CaLaN4 (C2)

This crystal was modelled from SrLaN4 (C2) by replacing Sr by Ca.

We optimised the atoms and lattice with plane-wave r2SCAN in our DFT code, keeping the symmetry. For comparison we relaxed it with PBEsol (our DFT code).

Computing times, on virtual CPUs of a shared AMD EPYC server
Method | k-points | One run
r2SCAN (our DFT code) | 11×11×6 | 92 s on 1 CPU
PBEsol (our DFT code) | 11×11×6 | 52 s on 1 CPU
SCAN+rVV10 (VASP) | 11×11×6 | not given
r2SCAN+SOC (our DFT code) | 11×11×6 | 3.1 min on 1 CPU
HSE06 (our DFT code) | 9×9×5 | 2 min on 2 CPUs
One run is the wall time to compute the 6-atom cell from scratch, at fixed geometry with those k-points, plus any analysis of its bands, orbitals and charges, which differs between methods.

The plasma energy is the unscreened one, from the bands' slopes on the Fermi surface, which was sampled on a fine grid of its own, and not on the k-mesh. It is not the plasmon's energy, which is shifted by transitions between bands. Among metals that have been measured, Drude fits to optical data mostly come within 10% of such values for simple and noble metals. They are up to about 40% lower for transition metals and their compounds, and lower still for strongly correlated ones. The mean over directions is a root mean square. The resistivity is only the part that phonons cause in a perfect, ordered crystal, by the Boltzmann equation with harmonic phonons and no thermal expansion. In tests, half of 74 compounds measured 1.1 to 2 times r2SCAN's value, or 1.2 to 2.1 times PBEsol's, in part from their defects. A quarter measured more, carbides often several times as much, and a few about a third less than was computed. The mean over directions is the inverse of the mean conductivity, and is near a polycrystal's value.

{"space_group": "C2 (No. 5)", "abc_angstrom": [6.519, 4.056, 6.503], "angles": [90, 103.38, 90], "sites": [["N", "4c", 0.3025, 0.3273, 0.2954], ["N", "4c", 0.2006, 0.5602, 0.191], ["Ca", "2a", 0, 0.9738, 0], ["La", "2b", 0, 0.3974, 0.5]]}

Method | Formation energy (eV/atom) | Volume per atom (Å³) | Resistivity from phonons at 300 K (mean over directions), in μΩ cm | Drude plasma energy (mean over directions), in eV
r2SCAN | −0.821 | 13.94 | 23.7 | 4.82
PBEsol | −0.828 | 13.53 | 20.5 | 4.89

It has no band gap in r2SCAN, and the states at the Fermi level are mainly N p. It has none in HSE06 either.

At 0 K, r2SCAN finds no imaginary vibration in a supercell of 192 atoms, though the machine-learned potential PET-OMAD-S finds it unstable, with imaginary vibration in a supercell of 48 atoms (down to 59i cm⁻¹).